Relaxed structures: Cd

The amount of Ag in strained Cd was varied, by putting it in place of one Cd atom in cells of 36, 24 and 16 atoms. In each cell the atoms and the lattice normal to the strained plane relaxed.

Cd (P63/mmc), under +2% of biaxial strain in the (0001) plane, relaxed in PBE (VASP):
{"group": "P6_3/mmc", "cell": {"a": 3.096, "c": 5.56}, "sites": [["Cd", "2c", "1/3", "2/3", 0.25]]}

Cd (P63/mmc), under +2% of biaxial strain in the (0001) plane, relaxed in r2SCAN (VASP):
{"group": "P6_3/mmc", "cell": {"a": 3.096, "c": 5.466}, "sites": [["Cd", "2c", "1/3", "2/3", 0.25]]}

Ag substituting for Cd in Cd (P63/mmc), under +2% of biaxial strain in the (0001) plane, 2.78% Ag, relaxed in PBE (VASP):
{"group": "P-6m2", "cell": {"a": 9.288, "c": 11.464}, "sites": [["Ag", "1a", 0, 0, 0], ["Cd", "1b", 0, 0, 0.5], ["Cd", "1c", "1/3", "2/3", 0], ["Cd", "1d", "1/3", "2/3", 0.5], ["Cd", "1e", "2/3", "1/3", 0], ["Cd", "1f", "2/3", "1/3", 0.5], ["Cd", "6l", 0.3311, 0.0008, 0], ["Cd", "6m", 0.0007, 0.3324, 0.5], ["Cd", "6n", 0.1104, 0.2209, 0.2404], ["Cd", "6n", 0.111, 0.5555, 0.2501], ["Cd", "6n", 0.4442, 0.2221, 0.2518]]}

Ag substituting for Cd in Cd (P63/mmc), under +2% of biaxial strain in the (0001) plane, 4.17% Ag, relaxed in PBE (VASP):
{"group": "R32", "cell": {"a": 10.725, "c": 16.436}, "sites": [["Ag", "3b", 0, 0, 0.5], ["Cd", "6c", 0, 0, 0.1694], ["Cd", "9d", 0, 0.1665, 0], ["Cd", "9d", 0, 0.6679, 0], ["Cd", "9e", 0, 0.4996, 0.5], ["Cd", "18f", 0.0002, 0.1657, 0.338], ["Cd", "18f", 0.003, 0.5016, 0.1655]]}

Ag substituting for Cd in Cd (P63/mmc), under +2% of biaxial strain in the (0001) plane, 6.25% Ag, relaxed in PBE (VASP) (doubtful):
{"group": "Fmm2", "cell": {"a": 10.915, "b": 12.384, "c": 10.725}, "sites": [["Ag", "4a", 0, 0, 0.0829], ["Cd", "4a", 0, 0, 0.5818], ["Cd", "8b", 0.25, 0.25, 0.4166], ["Cd", "8c", 0, 0.1229, 0.3306], ["Cd", "8c", 0, 0.1241, 0.8339], ["Cd", "8c", 0, 0.2486, 0.0822], ["Cd", "8d", 0.2421, 0, 0.9197], ["Cd", "16e", 0.2437, 0.1241, 0.1673]]}

Ag substituting for Cd in Cd (P63/mmc), under +2% of biaxial strain in the (0001) plane, 6.25% Ag, relaxed in r2SCAN (VASP):
{"group": "Fmm2", "cell": {"a": 10.389, "b": 12.384, "c": 10.725}, "sites": [["Ag", "4a", 0, 0, 0.166], ["Cd", "4a", 0, 0, 0.667], ["Cd", "8b", 0.25, 0.25, 0.3345], ["Cd", "8c", 0, 0.1228, 0.9186], ["Cd", "8c", 0, 0.124, 0.4153], ["Cd", "8c", 0, 0.2484, 0.1669], ["Cd", "8d", 0.2441, 0, 0.3306], ["Cd", "16e", 0.2452, 0.1238, 0.0838]]}
